Relaxed structures: Sc4Au3Sn

Films of Sc4Au3Sn with (10-10) faces were cut to different thicknesses. Each has the bulk's composition, and bare surfaces. Indices refer to the conventional cell of the ordered crystal (R-3m). On the cubic axes of the simpler crystal in which Sn and Au aren't told apart, (10-10) is of the type {211}. The in-plane lattice was held at the bulk's, and all atoms relaxed.

Sc4Au3Sn (R-3m), relaxed in PBEsol:
{"group": "R-3m", "cell": {"a": 4.807, "c": 23.535}, "sites": [["Au", "3a", 0, 0, 0], ["Au", "6c", 0, 0, 0.2481], ["Sc", "6c", 0, 0, 0.1207], ["Sc", "6c", 0, 0, 0.3711], ["Sn", "3b", 0, 0, 0.5]]}

The (10-10) surface of Sc4Au3Sn (R-3m), 4.2 Å film, relaxed in r2SCAN:
24
Lattice="4.8093 0 0 0 24.4298 0 0 0 15.7754" pbc="T T F"
Sn 2.405 4.111 6.257
Sc 2.405 1.169 6.608
Sc 2.405 7.273 6.593
Sc 2.405 19.316 6.592
Sc 2.405 13.278 6.659
Au 2.405 16.229 6.718
Au 2.405 10.244 6.765
Au 2.405 22.515 6.772
Au 0 2.448 7.696
Sc 0 11.055 7.785
Sc 0 17.119 7.809
Au 0 8.143 7.888
Sn 0 20.358 7.888
Sc 0 5.232 7.99
Sc 0 23.597 7.966
Au 0 13.839 8.079
Au 2.405 6.043 9.01
Au 2.405 18.202 9.003
Au 2.405 0.058 9.057
Sc 2.405 3.009 9.116
Sc 2.405 9.013 9.182
Sc 2.405 15.117 9.167
Sc 2.405 21.4 9.184
Sn 2.405 12.175 9.518

The (10-10) surface of Sc4Au3Sn (R-3m), 4.2 Å film, relaxed in PBEsol:
24
Lattice="4.8072 0 0 0 23.534 0 0 0 15.7754" pbc="T T F"
Sn 2.404 3.964 6.237
Sc 2.404 1.057 6.539
Sc 2.404 7.057 6.528
Sc 2.404 18.635 6.53
Sc 2.404 12.807 6.681
Au 2.404 15.66 6.774
Au 2.404 21.599 6.796
Au 2.404 9.892 6.885
Au 0 2.191 7.708
Sc 0 16.534 7.836
Sc 0 4.984 7.912
Au 0 7.845 7.888
Sc 0 10.705 7.863
Sn 0 19.612 7.888
Sc 0 22.689 7.94
Au 0 13.499 8.067
Au 2.404 5.797 8.891
Au 2.404 0.03 9.001
Au 2.404 17.624 8.979
Sc 2.404 2.882 9.095
Sc 2.404 8.632 9.248
Sc 2.404 14.633 9.236
Sc 2.404 20.588 9.245
Sn 2.404 11.725 9.539

The (10-10) surface of Sc4Au3Sn (R-3m), 5.6 Å film, relaxed in r2SCAN:
32
Lattice="4.8093 0 0 0 24.4298 0 0 0 17.1631" pbc="T T F"
Sn 2.405 4.005 6.364
Sc 2.405 18.939 6.489
Au 2.405 22.404 6.487
Au 2.405 16.108 6.829
Sc 2.405 0.988 6.95
Sc 2.405 13.201 6.994
Sn 0 20.367 7.031
Au 2.405 10.265 7.222
Au 0 2.29 7.343
Sc 2.405 7.101 7.366
Sc 0 23.302 7.491
Sc 0 17.133 7.712
Sc 0 5.01 7.825
Au 0 8.394 7.844
Au 0 14.181 7.962
Sc 0 11.291 8.178
Sc 2.405 21.282 8.985
Au 2.405 18.393 9.201
Sc 2.405 3.134 9.338
Au 2.405 24.179 9.319
Sc 2.405 15.44 9.451
Sc 2.405 9.271 9.672
Sc 0 1.043 9.797
Au 2.405 5.853 9.82
Au 0 22.308 9.941
Sn 2.405 12.206 10.132
Sc 0 7.156 10.213
Sc 0 19.372 10.17
Au 0 16.465 10.334
Au 0 10.17 10.676
Sc 0 13.634 10.674
Sn 0 4.138 10.799

The (10-10) surface of Sc4Au3Sn (R-3m), 5.6 Å film, relaxed in PBEsol:
32
Lattice="4.8072 0 0 0 23.534 0 0 0 17.1631" pbc="T T F"
Sn 2.404 3.874 6.396
Sc 2.404 18.323 6.426
Au 2.404 21.519 6.579
Sc 2.404 0.938 6.876
Sc 2.404 12.757 6.876
Au 2.404 15.56 6.859
Au 2.404 9.868 7.187
Sn 0 19.61 7.2
Sc 2.404 6.857 7.265
Au 0 2.196 7.392
Sc 0 22.493 7.52
Sc 0 16.557 7.696
Sc 0 4.897 7.834
Au 0 8.056 7.855
Au 0 13.662 7.981
Sc 0 10.887 8.084
Sc 2.404 20.492 9.079
Au 2.404 17.716 9.182
Sc 2.404 2.948 9.329
Au 2.404 23.323 9.308
Sc 2.404 14.822 9.467
Sc 2.404 8.886 9.643
Au 2.404 5.649 9.771
Sc 0 0.987 9.898
Sn 2.404 11.769 9.963
Au 0 21.511 9.976
Sc 0 6.907 10.287
Au 0 15.819 10.304
Sc 0 18.621 10.287
Au 0 9.86 10.584
Sc 0 13.056 10.737
Sn 0 3.97 10.767

The (10-10) surface of Sc4Au3Sn (R-3m), 6.9 Å film, relaxed in r2SCAN:
40
Lattice="4.8093 0 0 0 24.4298 0 0 0 18.5508" pbc="T T F"
Sn 2.405 4.417 6.583
Sc 2.405 13.311 6.568
Sc 2.405 19.067 6.592
Sc 2.405 7.363 6.703
Au 2.405 10.257 6.711
Au 2.405 16.201 6.675
Au 2.405 22.741 6.655
Sc 2.405 1.42 6.811
Sn 0 20.523 7.223
Sc 0 11.07 7.705
Sc 0 17.138 7.714
Sc 0 23.564 7.781
Au 0 13.956 7.966
Sc 0 5.091 8.118
Au 0 1.917 8.245
Au 0 8.015 8.167
Sc 2.405 21.322 9.045
Sc 2.405 15.291 9.239
Au 2.405 0 9.275
Au 2.405 6.075 9.261
Sc 2.405 9.139 9.311
Sn 2.405 12.215 9.275
Au 2.405 18.355 9.29
Sc 2.405 3.108 9.506
Au 0 22.512 10.306
Au 0 16.415 10.384
Sc 0 19.338 10.433
Au 0 10.474 10.585
Sc 0 0.866 10.77
Sc 0 7.292 10.836
Sc 0 13.359 10.846
Sn 0 3.907 11.328
Sc 2.405 23.009 11.74
Au 2.405 14.173 11.839
Sc 2.405 17.067 11.848
Au 2.405 1.689 11.896
Au 2.405 8.229 11.876
Sc 2.405 5.363 11.959
Sc 2.405 11.119 11.983
Sn 2.405 20.013 11.968

The (10-10) surface of Sc4Au3Sn (R-3m), 6.9 Å film, relaxed in PBEsol:
40
Lattice="4.8072 0 0 0 23.534 0 0 0 18.5508" pbc="T T F"
Sn 2.404 4.207 6.449
Sc 2.404 7.108 6.643
Sc 2.404 12.871 6.589
Sc 2.404 18.491 6.596
Sc 2.404 1.247 6.734
Au 2.404 9.935 6.729
Au 2.404 15.693 6.729
Au 2.404 21.714 6.771
Sn 0 19.717 7.469
Sc 0 10.702 7.701
Sc 0 16.601 7.77
Sc 0 22.661 7.805
Sc 0 4.92 7.946
Au 0 13.558 8.029
Au 0 7.764 8.13
Au 0 1.88 8.18
Au 2.404 5.816 9.182
Sc 2.404 20.552 9.213
Au 2.404 0 9.275
Sc 2.404 2.982 9.338
Sc 2.404 8.778 9.292
Sn 2.404 11.767 9.275
Sc 2.404 14.756 9.259
Au 2.404 17.718 9.369
Au 0 15.77 10.421
Au 0 21.654 10.37
Au 0 9.976 10.521
Sc 0 18.614 10.605
Sc 0 0.873 10.745
Sc 0 6.933 10.781
Sc 0 12.832 10.849
Sn 0 3.817 11.082
Au 2.404 1.82 11.78
Au 2.404 7.841 11.821
Au 2.404 13.599 11.822
Sc 2.404 22.287 11.817
Sc 2.404 16.426 11.907
Sc 2.404 5.043 11.954
Sc 2.404 10.663 11.961
Sn 2.404 19.327 12.101
